Relaxed structures: TiNiSi4

In TiNiSi4, one Ni atom in 4 was replaced by Co, Cu or Pt. All runs used one cell of 24 atoms, in which the atoms and the lattice relaxed.

TiNiSi4 (P4/mmm), relaxed in r2SCAN (VASP):
{"group": "P4/mmm", "cell": {"a": 3.557, "c": 6.907}, "sites": [["Ni", "1a", 0, 0, 0], ["Si", "4i", 0, 0.5, 0.2201], ["Ti", "1d", 0.5, 0.5, 0.5]]}

Co substituting for Ni in TiNiSi4 (P4/mmm), 1 in 4, relaxed in r2SCAN (VASP):
{"group": "I4/mmm", "cell": {"a": 7.121, "c": 13.776}, "sites": [["Co", "2a", 0, 0, 0], ["Ni", "2b", 0, 0, 0.5], ["Ni", "4c", 0, 0.5, 0], ["Si", "16n", 0, 0.2478, 0.1085], ["Si", "16n", 0, 0.2507, 0.3902], ["Ti", "8f", 0.25, 0.25, 0.25]]}

Co substituting for Ni in TiNiSi4 (P4/mmm), 1 in 4, relaxed in PBEsol (VASP):
{"group": "I4/mmm", "cell": {"a": 7.09, "c": 13.771}, "sites": [["Co", "2a", 0, 0, 0], ["Ni", "2b", 0, 0, 0.5], ["Ni", "4c", 0, 0.5, 0], ["Si", "16n", 0, 0.2478, 0.1094], ["Si", "16n", 0, 0.2508, 0.3892], ["Ti", "8f", 0.25, 0.25, 0.25]]}

Cu substituting for Ni in TiNiSi4 (P4/mmm), 1 in 4, relaxed in r2SCAN (VASP):
{"group": "I4/mmm", "cell": {"a": 7.115, "c": 13.899}, "sites": [["Cu", "2a", 0, 0, 0], ["Ni", "2b", 0, 0, 0.5], ["Ni", "4c", 0, 0.5, 0], ["Si", "16n", 0, 0.2488, 0.3897], ["Si", "16n", 0, 0.2538, 0.1128], ["Ti", "8f", 0.25, 0.25, 0.25]]}

Cu substituting for Ni in TiNiSi4 (P4/mmm), 1 in 4, relaxed in PBEsol (VASP):
{"group": "I4/mmm", "cell": {"a": 7.096, "c": 13.856}, "sites": [["Cu", "2a", 0, 0, 0], ["Ni", "2b", 0, 0, 0.5], ["Ni", "4c", 0, 0.5, 0], ["Si", "16n", 0, 0.2488, 0.3889], ["Si", "16n", 0, 0.2537, 0.1136], ["Ti", "8f", 0.25, 0.25, 0.25]]}

Pt substituting for Ni in TiNiSi4 (P4/mmm), 1 in 4, relaxed in r2SCAN (VASP):
{"group": "I4/mmm", "cell": {"a": 7.139, "c": 14.047}, "sites": [["Ni", "2b", 0, 0, 0.5], ["Ni", "4c", 0, 0.5, 0], ["Pt", "2a", 0, 0, 0], ["Si", "16n", 0, 0.2493, 0.3903], ["Si", "16n", 0, 0.2575, 0.1163], ["Ti", "8f", 0.25, 0.25, 0.25]]}

Pt substituting for Ni in TiNiSi4 (P4/mmm), 1 in 4, relaxed in PBEsol (VASP):
{"group": "I4/mmm", "cell": {"a": 7.116, "c": 14.008}, "sites": [["Ni", "2b", 0, 0, 0.5], ["Ni", "4c", 0, 0.5, 0], ["Pt", "2a", 0, 0, 0], ["Si", "16n", 0, 0.2492, 0.3896], ["Si", "16n", 0, 0.2574, 0.117], ["Ti", "8f", 0.25, 0.25, 0.25]]}
